Relaxed structures: Zr2Si

Films of Zr2Si were cut with (001) or (100) faces. Each has the bulk's composition, and bare surfaces. The in-plane lattice was held at the bulk's, and all atoms relaxed.

Zr2Si (I4/mmm), relaxed in r2SCAN+SOC (our DFT code):
{"group": "I4/mmm", "cell": {"a": 3.912, "c": 15.289}, "sites": [["Si", "4e", 0, 0, 0.3617], ["Zr", "4c", 0, 0.5, 0], ["Zr", "4e", 0, 0, 0.1803]]}

The (001) surface of Zr2Si (I4/mmm), 7.6 Å film, relaxed in r2SCAN (our DFT code):
6
Lattice="3.9112 0 0 0 3.9112 0 0 0 18.4755" pbc="T T F"
Zr 1.956 1.956 6.673
Si 0 0 7.094
Zr 1.956 0 9.238
Zr 0 1.956 9.238
Si 0 0 11.382
Zr 1.956 1.956 11.802

The (001) surface of Zr2Si (I4/mmm), 7.6 Å film, relaxed in PBEsol (GPAW):
6
Lattice="3.8676 0 0 0 3.8676 0 0 0 18.4755" pbc="T T F"
Zr 1.934 1.934 6.7
Si 0 0 7.114
Zr 1.934 0 9.238
Zr 0 1.934 9.238
Si 0 0 11.362
Zr 1.934 1.934 11.775

The (001) surface of Zr2Si (I4/mmm), 7.6 Å film, relaxed in r2SCAN+SOC (our DFT code):
6
Lattice="3.9119 0 0 0 3.9119 0 0 0 18.4755" pbc="T T F"
Zr 1.956 1.956 6.673
Si 0 0 7.094
Zr 1.956 0 9.238
Zr 0 1.956 9.238
Si 0 0 11.381
Zr 1.956 1.956 11.803

The (100) surface of Zr2Si (I4/mmm), 9.7 Å film, relaxed in r2SCAN (our DFT code):
30
Lattice="15.2907 0 0 0 3.9112 0 0 0 20.7427" pbc="T T F"
Zr 0 0 6.139
Zr 7.645 0 6.322
Si 2.028 1.956 6.503
Si 13.262 1.956 6.503
Zr 4.802 1.956 6.725
Zr 10.488 1.956 6.725
Zr 7.645 1.956 8.342
Zr 2.757 0 8.425
Si 5.581 0 8.403
Si 9.709 0 8.403
Zr 12.534 0 8.425
Zr 0 1.956 8.372
Zr 0 0 10.371
Zr 7.645 0 10.371
Si 2.092 1.956 10.371
Zr 4.909 1.956 10.371
Zr 10.382 1.956 10.371
Si 13.198 1.956 10.371
Zr 2.757 0 12.317
Si 5.581 0 12.34
Si 9.709 0 12.34
Zr 12.534 0 12.317
Zr 0 1.956 12.371
Zr 7.645 1.956 12.401
Zr 4.802 1.956 14.018
Zr 10.488 1.956 14.018
Si 2.028 1.956 14.24
Si 13.262 1.956 14.24
Zr 7.645 0 14.42
Zr 0 0 14.604

The (100) surface of Zr2Si (I4/mmm), 9.7 Å film, relaxed in PBEsol (GPAW):
30
Lattice="15.16 0 0 0 3.8676 0 0 0 20.7427" pbc="T T F"
Zr 0 0 6.18
Zr 7.58 0 6.363
Si 2.018 1.934 6.546
Si 13.142 1.934 6.546
Zr 4.775 1.934 6.751
Zr 10.385 1.934 6.751
Zr 2.747 0 8.443
Si 5.538 0 8.43
Si 9.622 0 8.43
Zr 12.413 0 8.443
Zr 0 1.934 8.388
Zr 7.58 1.934 8.365
Zr 0 0 10.371
Zr 7.58 0 10.371
Si 2.077 1.934 10.371
Zr 4.868 1.934 10.371
Zr 10.292 1.934 10.371
Si 13.083 1.934 10.371
Zr 2.747 0 12.3
Si 5.538 0 12.313
Si 9.622 0 12.313
Zr 12.413 0 12.3
Zr 0 1.934 12.355
Zr 7.58 1.934 12.377
Zr 4.775 1.934 13.992
Zr 10.385 1.934 13.992
Si 2.018 1.934 14.197
Si 13.142 1.934 14.197
Zr 7.58 0 14.379
Zr 0 0 14.563

The (100) surface of Zr2Si (I4/mmm), 9.7 Å film, relaxed in r2SCAN+SOC (our DFT code):
30
Lattice="15.2889 0 0 0 3.9119 0 0 0 20.7427" pbc="T T F"
Zr 0 0 6.138
Zr 7.644 0 6.322
Si 2.028 1.956 6.503
Si 13.261 1.956 6.503
Zr 4.803 1.956 6.724
Zr 10.485 1.956 6.724
Zr 7.644 1.956 8.342
Zr 2.756 0 8.425
Si 5.58 0 8.403
Si 9.709 0 8.403
Zr 12.533 0 8.425
Zr 0 1.956 8.372
Zr 0 0 10.371
Zr 7.644 0 10.371
Si 2.092 1.956 10.371
Zr 4.909 1.956 10.371
Zr 10.38 1.956 10.371
Si 13.197 1.956 10.371
Zr 2.756 0 12.317
Si 5.58 0 12.34
Si 9.709 0 12.34
Zr 12.533 0 12.317
Zr 0 1.956 12.371
Zr 7.644 1.956 12.4
Zr 4.803 1.956 14.019
Zr 10.485 1.956 14.019
Si 2.028 1.956 14.24
Si 13.261 1.956 14.24
Zr 7.644 0 14.42
Zr 0 0 14.605
